Tetragonal CrPt4Ag3 from first principles

CrPt4Ag3 was built from CrPt4Cu3 (I4/mmm) by replacing Cu by Ag.

Method
PBEsol: plane-wave DFT (VASP), gave the structure
MACE-MPA-0: machine-learned potential, relaxed for itself
r2SCAN: meta-GGA DFT (VASP), at the PBEsol geometry
BEEF-vdW: plane-wave DFT (VASP), at the PBEsol geometry

Computing times, on virtual CPUs of a shared Intel Xeon server
Method | k-points | One run
PBEsol (VASP) | 9×9×9 | not given
BEEF-vdW (VASP) | 9×9×9 | not given
r2SCAN (VASP) | 9×9×9 | not given
MACE-MPA-0 | n/a | under 1 s on 1 CPU
PBEsol+DMFT (w2dynamics) | 10×10×10 | 7.1 min on 8 CPUs
One run is the wall time to compute the 8-atom cell from scratch, at fixed geometry with those k-points, plus any analysis of its bands, orbitals and charges, which differs between methods. DMFT's k-points and times are for primitive cells, which can have fewer atoms, and one run covers its bands and all the iterations of its loop.

BEEF-vdW is a GGA with nonlocal correlation for dispersion forces, fitted with surface chemistry in mind. The density of states is a broadened average over interpolated bands, and can be 20% or more from the value at the Fermi level itself. The spins were started parallel, and another order may lie lower. A review of the runs doubts the formation energy from BEEF-vdW (VASP), as the result may owe much to the strain of another method's geometry.

Structure
The crystal is tetragonal (I4/mmm). Its primitive cell in POSCAR format:
CrPt4Ag3
1.0
-3.9255 0 0
0 3.9255 0
1.9628 -1.9628 -7.9133
Cr Ag Pt
1 3 4
Direct
0 0 0
0.5 0.5 0
0.749 0.749 0.4981
0.251 0.251 0.5019
0.8811 0.3811 0.7622
0.1189 0.6189 0.2378
0.3811 0.8811 0.7622
0.6189 0.1189 0.2378

Stability
At 0 K, MACE-MPA-0 finds no imaginary vibration in a supercell of 32 atoms.

Properties
Property | Method and value
Formation energy (eV/atom) | PBEsol gives −0.008, MACE-MPA-0 gives −0.027
Spin moment per atom (μB) | PBEsol gives 0.36, r2SCAN gives 0.42, BEEF-vdW gives 0.40
Volume per atom (Å³) | PBEsol gives 15.24, MACE-MPA-0 gives 16.09
Bulk modulus (GPa) | MACE-MPA-0 gives 149
Density of states at E_F (states/eV per atom) | PBEsol gives 0.64, r2SCAN gives 0.50, BEEF-vdW gives 0.58

It has no band gap in PBEsol, and the states at the Fermi level are mainly Pt d and Cr d. Dynamical mean-field theory (PBEsol+DMFT in w2dynamics; U = 4.5 eV and J = 0.7 eV on Cr d) describes the paramagnet at 600 K. Such results depend on U and J. The paramagnet is a bad metal, in which d electrons of Cr scatter too strongly to form quasiparticles, so it has no mass enhancement. It has unscreened d moments of up to 3.6 μB.